Computed properties of Y3SbTe2 (P-3m1)

This crystal was modelled from In3SbTe2 (P-3m1) by replacing In by Y.

We optimised the atoms and lattice with plane-wave r2SCAN in our DFT code, keeping the symmetry. For comparison we relaxed it with PBEsol (our DFT code).

Computing times, on virtual CPUs of a shared AMD EPYC server
Method | k-points | One run
r2SCAN (our DFT code) | 11×11×4 | 57 s on 1 CPU
PBEsol (our DFT code) | 11×11×4 | 35 s on 1 CPU
SCAN (VASP) | 11×11×4 | not given
rMS-RPBEl (VASP) | 11×11×4 | not given
HSE06 (our DFT code) | 9×9×3 | 45 s on 6 CPUs
One run is the wall time to compute the 6-atom cell from scratch, at fixed geometry with those k-points, plus any analysis of its bands, orbitals and charges, which differs between methods.

The plasma energy is the unscreened one, from the bands' slopes on the Fermi surface, which was sampled on a fine grid of its own, and not on the k-mesh. It is not the plasmon's energy, which is shifted by transitions between bands. Among metals that have been measured, Drude fits to optical data mostly come within 10% of such values for simple and noble metals. They are up to about 40% lower for transition metals and their compounds, and lower still for strongly correlated ones. The mean over directions is a root mean square. The resistivity is only the part that phonons cause in a perfect, ordered crystal, by the Boltzmann equation with harmonic phonons and no thermal expansion. In tests, half of 74 compounds measured 1.1 to 2 times r2SCAN's value, or 1.2 to 2.1 times PBEsol's, in part from their defects. A quarter measured more, carbides often several times as much, and a few about a third less than was computed. The mean over directions is the inverse of the mean conductivity, and is near a polycrystal's value.

The crystal is trigonal (P-3m1). Its primitive cell in fractional coordinates:
a, b, c = 4.372, 4.372, 10.709 Å; α, β, γ = 90°, 90°, 120°
Y 0 0 0
Y 0.3333 0.6667 0.3407
Y 0.6667 0.3333 0.6593
Sb 0 0 0.5
Te 0.3333 0.6667 0.8331
Te 0.6667 0.3333 0.1669

Property | r2SCAN | PBEsol
Formation energy (eV/atom) | −1.532 | −1.351
Volume per atom (Å³) | 29.55 | 28.31
Resistivity from phonons at 300 K (mean over directions), in μΩ cm | 35.4 | 31.2
Drude plasma energy (mean over directions), in eV | 4.83 | 4.90

It has no band gap in r2SCAN, and the states at the Fermi level are mainly Y d. It has none in HSE06 either.

At 0 K, r2SCAN finds no imaginary vibration in a supercell of 192 atoms.